Crystal record: SrCaSF2 (I4mm)

This crystal was modelled from Ca2SeF2 (I4/mmm) by replacing Se by S, then making a 1 + 1 superlattice of Ca and Sr (001) planes (on the ordered crystal's own axes).

Structure relaxed by r2SCAN in our DFT code. Also run on that structure: the hybrid HSE06 (our DFT code). Relaxed separately: PBEsol (our DFT code).

Computing times, on virtual CPUs of a shared Intel Xeon server
Method | k-points | One run
r2SCAN (our DFT code) | 6×6×6 | 35 s on 1 CPU
PBEsol (our DFT code) | 6×6×6 | 19 s on 1 CPU
MGGAC (VASP) | 6×6×6 | not given
r2SCAN+D4 (our DFT code) | 6×6×6 | 19 s on 1 CPU
M05-2X (VASP) | 4×4×4 | not given
HSE06 (our DFT code) | 4×4×4 | 61 s on 1 CPU
HSE06+BSE (VASP) | 7×7×7 | not given
One run is the wall time to compute the 5-atom cell from scratch, at fixed geometry with those k-points, plus any analysis of its bands, orbitals and charges, which differs between methods. The time of a method with +BSE in its name includes its semilocal bands and screening, but not the run whose gap it borrows.

A machine-learned potential finds that this structure, once disturbed, distorts and gains at least 62 meV per atom. The formation energy's elemental references include the S8 molecule.

data_SrCaSF2
_symmetry_space_group_name_H-M 'I4mm'
_symmetry_Int_Tables_number 107
_cell_length_a 3.797
_cell_length_b 3.797
_cell_length_c 12.455
_cell_angle_alpha 90
_cell_angle_beta 90
_cell_angle_gamma 90
loop_
_atom_site_label
_atom_site_fract_x
_atom_site_fract_y
_atom_site_fract_z
F1 0 0.5 0.2439
Sr1 0 0 0.3679
Ca1 0 0 0.6404
S1 0 0 0.004

Sr has 4 F at 2.45 and 4 S at 3.18 Å; Ca has 4 F at 2.29 and 4 S at 3.18 Å.

At 0 K, r2SCAN finds no imaginary vibration at the zone centre, though PBEsol finds almost no stiffness against one strain.

Property | r2SCAN | HSE06 | PBEsol
Band gap (eV) | 3.88 | 4.53 | 3.34
Formation energy (eV/atom) | −3.434 | n/a | −3.156
Volume per atom (Å³) | 17.95 | n/a | 17.54
Mean static permittivity | 14.4 | n/a | 15.7
Harmonic-mean electron mass (m_e) | 0.769 | n/a | 0.713
Mean electronic permittivity | 3.51 | n/a | 3.87

In r2SCAN the gap is indirect; the valence edge is mainly S p; the conduction edge is mainly Ca d and Sr d. M05-2X typically makes a semiconductor's gap 2.1 eV too wide. The hybrid M05-2X in the program VASP disagrees on the band gap, giving 7.09 eV. Excitons were added by the Bethe-Salpeter equation (HSE06+BSE, in VASP), on PBEsol bands moved rigidly to the gap of HSE06. In tests, such excitons' binding energies lay up to 35% above those of published calculations. The ions are held still. In a polar crystal their screening weakens the real binding, at times severalfold if it is well under 1 eV. The equation's k-mesh and limited bands can put its refractive index 5% off, or 10% near the absorption edge. HSE06's gap is often 1 to 3 eV too narrow in a wide-gap crystal, and about 1 eV in a thin film, which puts the excitons too low by as much, and an index up to 15% too high. In HSE06+BSE, the lowest direct exciton's binding energy is 0.67 eV, the lowest bright exciton's energy is 4.00 eV and the mean refractive index at 589 nm is 2.11. The binding energy counts from the smallest direct gap, and that exciton is bright. The cohesive energies that follow leave out zero-point motion and spin-orbit coupling. Auxiliary-field quantum Monte Carlo (AFQMC, in our DFT code with VASP) gives a cohesive energy of 5.07 ± 0.09 eV/atom at the r2SCAN geometry, while PBEsol gives 5.15, r2SCAN gives 5.13, Hartree-Fock gives 3.78 and the RPA on Hartree-Fock's orbitals gives 4.86.